Relaxed structures: CsAcF4

A uniaxial stress strained CsAcF4 along [001]. Positive strain is tensile. Indices refer to the conventional cell of the ordered crystal (P4/mmm). The atoms and the rest of the lattice relaxed, so that the only stress is the imposed one.

CsAcF4 (P4/mmm), relaxed in PBEsol (VASP):
{"group": "P4/mmm", "cell": {"a": 4.221, "c": 6.908}, "sites": [["Ac", "1d", 0.5, 0.5, 0.5], ["Cs", "1a", 0, 0, 0], ["F", "4i", 0, 0.5, 0.3033]]}

CsAcF4 (P4/mmm), relaxed in PBEsol+SOC (our DFT code):
{"group": "P4/mmm", "cell": {"a": 4.222, "c": 6.914}, "sites": [["Ac", "1d", 0.5, 0.5, 0.5], ["Cs", "1a", 0, 0, 0], ["F", "4i", 0, 0.5, 0.3035]]}

CsAcF4 (P4/mmm), relaxed in rSCAN (VASP):
{"group": "P4/mmm", "cell": {"a": 4.244, "c": 6.974}, "sites": [["Ac", "1d", 0.5, 0.5, 0.5], ["Cs", "1a", 0, 0, 0], ["F", "4i", 0, 0.5, 0.304]]}

CsAcF4 (P4/mmm), +1% uniaxial strain along [001], relaxed in r2SCAN (our DFT code):
{"group": "P4/mmm", "cell": {"a": 4.245, "c": 7.068}, "sites": [["Ac", "1d", 0.5, 0.5, 0.5], ["Cs", "1a", 0, 0, 0], ["F", "4i", 0, 0.5, 0.3051]]}

CsAcF4 (P4/mmm), +1% uniaxial strain along [001], relaxed in PBEsol (VASP):
{"group": "P4/mmm", "cell": {"a": 4.212, "c": 6.977}, "sites": [["Ac", "1d", 0.5, 0.5, 0.5], ["Cs", "1a", 0, 0, 0], ["F", "4i", 0, 0.5, 0.3041]]}

CsAcF4 (P4/mmm), +1% uniaxial strain along [001], relaxed in PBEsol+SOC (our DFT code):
{"group": "P4/mmm", "cell": {"a": 4.213, "c": 6.983}, "sites": [["Ac", "1d", 0.5, 0.5, 0.5], ["Cs", "1a", 0, 0, 0], ["F", "4i", 0, 0.5, 0.3044]]}

CsAcF4 (P4/mmm), +1% uniaxial strain along [001], relaxed in rSCAN (VASP):
{"group": "P4/mmm", "cell": {"a": 4.236, "c": 7.043}, "sites": [["Ac", "1d", 0.5, 0.5, 0.5], ["Cs", "1a", 0, 0, 0], ["F", "4i", 0, 0.5, 0.3048]]}

CsAcF4 (P4/mmm), +2% uniaxial strain along [001], relaxed in r2SCAN (our DFT code):
{"group": "P4/mmm", "cell": {"a": 4.236, "c": 7.138}, "sites": [["Ac", "1d", 0.5, 0.5, 0.5], ["Cs", "1a", 0, 0, 0], ["F", "4i", 0, 0.5, 0.306]]}

CsAcF4 (P4/mmm), +2% uniaxial strain along [001], relaxed in PBEsol (VASP):
{"group": "P4/mmm", "cell": {"a": 4.203, "c": 7.046}, "sites": [["Ac", "1d", 0.5, 0.5, 0.5], ["Cs", "1a", 0, 0, 0], ["F", "4i", 0, 0.5, 0.305]]}

CsAcF4 (P4/mmm), +2% uniaxial strain along [001], relaxed in PBEsol+SOC (our DFT code):
{"group": "P4/mmm", "cell": {"a": 4.204, "c": 7.052}, "sites": [["Ac", "1d", 0.5, 0.5, 0.5], ["Cs", "1a", 0, 0, 0], ["F", "4i", 0, 0.5, 0.3053]]}

CsAcF4 (P4/mmm), +2% uniaxial strain along [001], relaxed in rSCAN (VASP):
{"group": "P4/mmm", "cell": {"a": 4.226, "c": 7.112}, "sites": [["Ac", "1d", 0.5, 0.5, 0.5], ["Cs", "1a", 0, 0, 0], ["F", "4i", 0, 0.5, 0.3057]]}

CsAcF4 (P4/mmm), +3% uniaxial strain along [001], relaxed in r2SCAN (our DFT code):
{"group": "P4/mmm", "cell": {"a": 4.229, "c": 7.208}, "sites": [["Ac", "1d", 0.5, 0.5, 0.5], ["Cs", "1a", 0, 0, 0], ["F", "4i", 0, 0.5, 0.3069]]}

CsAcF4 (P4/mmm), +3% uniaxial strain along [001], relaxed in PBEsol (VASP):
{"group": "P4/mmm", "cell": {"a": 4.195, "c": 7.116}, "sites": [["Ac", "1d", 0.5, 0.5, 0.5], ["Cs", "1a", 0, 0, 0], ["F", "4i", 0, 0.5, 0.3059]]}

CsAcF4 (P4/mmm), +3% uniaxial strain along [001], relaxed in PBEsol+SOC (our DFT code):
{"group": "P4/mmm", "cell": {"a": 4.197, "c": 7.121}, "sites": [["Ac", "1d", 0.5, 0.5, 0.5], ["Cs", "1a", 0, 0, 0], ["F", "4i", 0, 0.5, 0.3062]]}

CsAcF4 (P4/mmm), +3% uniaxial strain along [001], relaxed in rSCAN (VASP):
{"group": "P4/mmm", "cell": {"a": 4.219, "c": 7.182}, "sites": [["Ac", "1d", 0.5, 0.5, 0.5], ["Cs", "1a", 0, 0, 0], ["F", "4i", 0, 0.5, 0.3066]]}

CsAcF4 (P4/mmm), +3% uniaxial strain along [001], other dimensions held, relaxed in r2SCAN (our DFT code):
{"group": "P4/mmm", "cell": {"a": 4.254, "c": 7.208}, "sites": [["Ac", "1d", 0.5, 0.5, 0.5], ["Cs", "1a", 0, 0, 0], ["F", "4i", 0, 0.5, 0.3076]]}

CsAcF4 (P4/mmm), +3% uniaxial strain along [001], other dimensions held, relaxed in PBEsol (VASP):
{"group": "P4/mmm", "cell": {"a": 4.221, "c": 7.116}, "sites": [["Ac", "1d", 0.5, 0.5, 0.5], ["Cs", "1a", 0, 0, 0], ["F", "4i", 0, 0.5, 0.3067]]}

CsAcF4 (P4/mmm), +3% uniaxial strain along [001], other dimensions held, relaxed in PBEsol+SOC (our DFT code):
{"group": "P4/mmm", "cell": {"a": 4.222, "c": 7.121}, "sites": [["Ac", "1d", 0.5, 0.5, 0.5], ["Cs", "1a", 0, 0, 0], ["F", "4i", 0, 0.5, 0.3069]]}

CsAcF4 (P4/mmm), +3% uniaxial strain along [001], other dimensions held, relaxed in rSCAN (VASP):
{"group": "P4/mmm", "cell": {"a": 4.244, "c": 7.182}, "sites": [["Ac", "1d", 0.5, 0.5, 0.5], ["Cs", "1a", 0, 0, 0], ["F", "4i", 0, 0.5, 0.3073]]}
